Relaxed structures: ZrO2

In ZrO2, every Zr atom was replaced by Ti, Sn or Hf. Each began in the structure of ZrO2, and the atoms and the lattice relaxed within its symmetry.

SnO2 (P42/nmc), unstable to distortion according to a learned potential, relaxed in PBEsol (GPAW):
{"group": "P4_2/nmc", "origin": 2, "cell": {"a": 3.552, "c": 5.389}, "sites": [["O", "4d", 0.25, 0.25, 0.0678], ["Sn", "2b", 0.25, 0.75, 0.75]]}

TiO2 (P42/nmc), held on the lattice of ZrO2, relaxed in PBEsol (GPAW):
{"group": "P4_2/nmc", "origin": 2, "cell": {"a": 3.576, "c": 5.165}, "sites": [["O", "4d", 0.25, 0.25, 0.0988], ["Ti", "2b", 0.25, 0.75, 0.75]]}
